Relaxed structures: NbN

Biaxial strain was applied to NbN in the (0001) plane. Positive strain is tensile. The atoms and the rest of the lattice relaxed, so that the only stress is the imposed one.

NbN (P63/mmc), +0.8% biaxial strain in the (0001) plane, relaxed in PBEsol (VASP):
{"group": "P6_3/mmc", "cell": {"a": 2.981, "c": 5.48}, "sites": [["N", "2a", 0, 0, 0], ["Nb", "2c", "1/3", "2/3", 0.25]]}

NbN (P63/mmc), +1.6% biaxial strain in the (0001) plane, relaxed in PBEsol (VASP):
{"group": "P6_3/mmc", "cell": {"a": 3.005, "c": 5.456}, "sites": [["N", "2a", 0, 0, 0], ["Nb", "2c", "1/3", "2/3", 0.25]]}
